Relaxed structures: HfTi6Sn4

Films of HfTi6Sn4 with (10-11) faces were cut to different thicknesses. Each has the bulk's composition, and bare surfaces. Indices refer to the conventional cell of the ordered crystal (R-3m). The in-plane lattice was held at the bulk's, and all atoms relaxed.

HfTi6Sn4 (R-3m), relaxed in PBEsol:
{"group": "R-3m", "cell": {"a": 5.631, "c": 22.374}, "sites": [["Hf", "3a", 0, 0, 0], ["Sn", "6c", 0, 0, 0.1251], ["Sn", "6c", 0, 0, 0.332], ["Ti", "18h", 0.0089, 0.5045, 0.106]]}

The (10-11) surface of HfTi6Sn4 (R-3m), 4.8 Å film, relaxed in r2SCAN:
11
Lattice="5.6933 0 0 -2.8467 7.6735 0 0 0 16.7964" pbc="T T F"
Ti 1.695 1.563 7.028
Ti 3.998 1.563 7.028
Sn 2.847 6.89 6.978
Sn 0 3.827 7.142
Ti 2.847 4.127 7.714
Hf 0 6.63 8.398
Ti 0 1.46 9.082
Sn 2.847 1.76 9.655
Ti -1.151 4.023 9.768
Ti 1.151 4.023 9.768
Sn 2.847 6.37 9.818

The (10-11) surface of HfTi6Sn4 (R-3m), 4.8 Å film, relaxed in PBEsol:
11
Lattice="5.6307 0 0 -2.8153 7.6331 0 0 0 16.7964" pbc="T T F"
Ti 1.66 1.555 7.038
Ti 3.97 1.555 7.038
Sn 2.815 6.84 6.981
Sn 0 3.832 7.149
Ti 2.815 4.093 7.743
Hf 0 6.595 8.398
Ti 0 1.464 9.053
Sn 2.815 1.725 9.647
Ti -1.155 4.002 9.759
Ti 1.155 4.002 9.759
Sn 2.815 6.35 9.816

The (10-11) surface of HfTi6Sn4 (R-3m), 9.5 Å film, relaxed in r2SCAN:
22
Lattice="5.6933 0 0 -2.8467 7.6735 0 0 0 21.5606" pbc="T T F"
Ti 1.486 1.636 6.791
Ti 4.207 1.636 6.791
Sn 2.847 6.926 6.863
Sn 0 3.925 7.426
Ti 2.847 4.222 7.747
Hf 0 6.591 8.513
Ti 0 1.383 9.06
Sn 2.847 1.668 9.198
Sn 2.847 6.297 9.904
Ti -1.352 3.879 10.097
Ti 1.352 3.879 10.097
Ti 1.352 0.664 11.463
Ti 4.342 0.664 11.463
Sn 0 5.92 11.657
Sn 2.847 2.875 12.363
Ti 0 3.16 12.5
Hf 2.847 5.626 13.048
Ti 2.847 0.321 13.814
Sn 0 0.618 14.135
Sn 0 5.29 14.697
Ti 1.486 2.907 14.77
Ti 4.207 2.907 14.77

The (10-11) surface of HfTi6Sn4 (R-3m), 9.5 Å film, relaxed in PBEsol:
22
Lattice="5.6307 0 0 -2.8153 7.6331 0 0 0 21.5606" pbc="T T F"
Ti 1.47 1.607 6.833
Ti 4.161 1.607 6.833
Sn 2.815 6.866 6.906
Sn 0 3.903 7.431
Ti 2.815 4.188 7.81
Hf 0 6.55 8.523
Ti 0 1.359 9.064
Sn 2.815 1.647 9.223
Sn 2.815 6.25 9.922
Ti -1.324 3.85 10.108
Ti 1.324 3.85 10.108
Ti 1.324 0.669 11.453
Ti 4.307 0.669 11.453
Sn 0 5.902 11.638
Sn 2.815 2.872 12.337
Ti 0 3.16 12.497
Hf 2.815 5.603 13.038
Ti 2.815 0.331 13.751
Sn 0 0.616 14.13
Ti 1.47 2.912 14.728
Ti 4.161 2.912 14.728
Sn 0 5.286 14.654

The (10-11) surface of HfTi6Sn4 (R-3m), 14.3 Å film, relaxed in r2SCAN:
33
Lattice="5.6933 0 0 -2.8467 7.6735 0 0 0 26.3248" pbc="T T F"
Ti 1.458 1.675 6.758
Ti 4.235 1.675 6.758
Sn 2.847 6.956 6.86
Sn 0 3.975 7.432
Ti 2.847 4.266 7.77
Hf 0 6.622 8.546
Ti 0 1.42 9.021
Sn 2.847 1.72 9.145
Sn 2.847 6.319 9.928
Ti -1.356 3.897 10.141
Ti 1.356 3.897 10.141
Ti 1.368 0.729 11.379
Ti 4.325 0.729 11.379
Sn 0 5.965 11.637
Sn 2.847 2.867 12.453
Ti 0 3.233 12.508
Hf 2.847 5.587 13.162
Ti 2.847 0.267 13.817
Sn 0 0.633 13.872
Sn 0 5.208 14.687
Ti 1.479 2.771 14.946
Ti 4.215 2.771 14.946
Ti -1.356 7.276 16.184
Ti 1.356 7.276 16.184
Sn 2.847 4.854 16.397
Sn 0 1.78 17.18
Ti 2.847 2.08 17.304
Hf 0 4.551 17.779
Ti 2.847 6.907 18.555
Sn 0 7.198 18.893
Sn 2.847 4.217 19.465
Ti 1.388 1.824 19.566
Ti 4.305 1.824 19.566

The (10-11) surface of HfTi6Sn4 (R-3m), 14.3 Å film, relaxed in PBEsol:
33
Lattice="5.6307 0 0 -2.8153 7.6331 0 0 0 26.3248" pbc="T T F"
Ti 1.446 1.624 6.816
Ti 4.184 1.624 6.816
Sn 2.815 6.874 6.921
Sn 0 3.93 7.459
Ti 2.815 4.21 7.85
Hf 0 6.56 8.577
Ti 0 1.379 9.039
Sn 2.815 1.679 9.187
Sn 2.815 6.255 9.966
Ti -1.331 3.847 10.173
Ti 1.331 3.847 10.173
Ti 1.342 0.715 11.389
Ti 4.288 0.715 11.389
Sn 0 5.928 11.642
Sn 2.815 2.847 12.454
Ti 0 3.224 12.53
Hf 2.815 5.557 13.162
Ti 2.815 0.257 13.795
Sn 0 0.634 13.871
Sn 0 5.186 14.683
Ti 1.473 2.766 14.936
Ti 4.158 2.766 14.936
Ti -1.331 7.267 16.151
Ti 1.331 7.267 16.151
Sn 2.815 4.859 16.358
Sn 0 1.802 17.138
Ti 2.815 2.102 17.285
Hf 0 4.554 17.748
Ti 2.815 6.904 18.475
Sn 0 7.184 18.866
Sn 2.815 4.24 19.404
Ti 1.369 1.857 19.509
Ti 4.262 1.857 19.509
